C4O2Se4 (P21/c)

This crystal was derived from C4O2S4 (P21/c) by replacing S by Se.

Method
Structure relaxed by HSE06+D3 in the program VASP. Relaxed separately: r2SCAN+D3(BJ) (our DFT code) and the machine-learned potential MACE-MPA-0+D3(BJ).

Computing times, on virtual CPUs of a shared AMD EPYC server
Method | k-points | One run
HSE06+D3 (VASP) | 4×2×2 | not given
r2SCAN+D3(BJ) (our DFT code) | 5×2×3 | 98 s on 1 CPU
SCAN (VASP) | 5×2×3 | not given
TASK (VASP) | 5×2×3 | not given
B3LYP (VASP) | 3×1×2 | not given
MACE-MPA-0+D3(BJ) | n/a | under 1 s on 1 CPU
One run is the wall time to compute the 20-atom cell from scratch, at fixed geometry with those k-points, plus any analysis of its bands, orbitals and charges, which differs between methods. Semilocal runs correct the energies, forces and stresses of HSE06+D3 (VASP) for a coarse k-mesh, and a single run's time leaves them out.

The formation energy's elemental references include diamond-cubic C. HSE06+D3 (VASP): In tests on layered crystals, this functional mostly had a layer's own lattice within 1%, but put the layers 2 to 3% too far apart. The HSE06+D3 k-mesh is coarse, which can put its gap about 0.05 eV off.

Structure
The crystal is monoclinic, P21/c (No. 14), with a = 4.192 Å, b = 12.200 Å, c = 8.027 Å, β = 96.0°. Its sites are C 4e (0.500, 0.4501, 0.465), 4e (0.148, 0.5755, 0.227); O 4e (0.018, 0.1102, 0.393); Se 4e (0.707, 0.1663, 0.085), 4e (0.299, 0.4266, 0.247).

Properties
Property | HSE06+D3 | r2SCAN+D3(BJ) | MACE-MPA-0+D3(BJ)
Band gap (eV) | 3.50 | 2.62 | n/a
Formation energy (eV/atom) | n/a | −0.002 | 0.020
Volume per atom (Å³) | 20.42 | 19.00 | 19.61
Bulk modulus (GPa) | n/a | n/a | 17
Harmonic-mean electron mass (m_e) | 2.399 | 2.327 | n/a
Harmonic-mean hole mass (m_e) | n/a | 3.04 | n/a

In HSE06+D3 the valence edge is mainly Se p and C p; the conduction edge is mainly Se p and C p. TASK in the program VASP disagrees on the harmonic-mean electron mass, giving 3.525 m_e.

Stability
At 0 K, rVV10 in our DFT code finds almost no stiffness against one strain.